Monoclinic CsAgLi2Sn2S4 from first principles

This crystal was built from KLiSnS2 (C2/m) by replacing 50% of the K by Cs in an ordered pattern, then replacing K by Ag.

Structure relaxed by PBEsol in our DFT code. Relaxed separately: the hybrid HSE06 (our DFT code) and the machine-learned potential MACE-MPA-0.

Computing times, on virtual CPUs of a shared AMD EPYC server
Method | k-points | One run
PBEsol (our DFT code) | 6×6×3 | 64 s on 1 CPU
r2SCAN (our DFT code) | 6×6×3 | 60 s on 1 CPU
PBE0 (our DFT code) | 4×4×2 | 78 s on 2 CPUs
HSE06 (our DFT code) | 4×4×2 | 82 s on 2 CPUs
HSE06 (VASP) | 4×4×2 | not given
MACE-MPA-0 | n/a | under 1 s on 1 CPU
One run is the wall time to compute the 10-atom cell from scratch, at fixed geometry with those k-points, plus any analysis of its bands, orbitals and charges, which differs between methods. Semilocal runs correct the energies, forces and stresses of PBE0 (our DFT code), HSE06 (our DFT code) and HSE06 (VASP) for a coarse k-mesh, and a single run's time leaves them out.

An atom moved by 1.8 Å as the cell relaxed, so its bonds may not be those that it was built with. The cell's proportions changed by 45% as it relaxed. The formation energy's elemental references include the S8 molecule. The HSE06 k-mesh is coarse, which can put its gap about 0.05 eV off.

data_CsAgLi2Sn2S4
_symmetry_space_group_name_H-M 'Cm'
_symmetry_Int_Tables_number 8
_cell_length_a 15.083
_cell_length_b 3.899
_cell_length_c 11.565
_cell_angle_alpha 90
_cell_angle_beta 122.67
_cell_angle_gamma 90
loop_
_atom_site_label
_atom_site_fract_x
_atom_site_fract_y
_atom_site_fract_z
Li1 0.1958 0 0.9043
Li2 0.8027 0 0.0902
S1 0.1941 0 0.6919
S2 0.8498 0 0.3204
S3 0.3875 0 0.0595
S4 0.6148 0 0.9131
Cs1 0.1128 0 0.1575
Ag1 0.8115 0 0.8657
Sn1 0.4673 0 0.3337
Sn2 0.5635 0 0.6637

Property | Method and value
Band gap (eV) | PBEsol gives 1.35, HSE06 gives 2.16
Formation energy (eV/atom) | PBEsol gives −0.700, HSE06 gives −0.760, MACE-MPA-0 gives −0.706
Volume per atom (Å³) | PBEsol gives 28.63, HSE06 gives 30.50, MACE-MPA-0 gives 32.58
Mean static permittivity | PBEsol gives 11.3

In PBEsol the gap is indirect. PBE0 typically makes a semiconductor's gap 0.5 eV too wide. The hybrid PBE0 in our DFT code disagrees on the band gap, giving 2.82 eV. TM in the program VASP has no result, as its relaxation didn't settle in 14 steps.

At 0 K, PBEsol finds no imaginary vibration at the zone centre.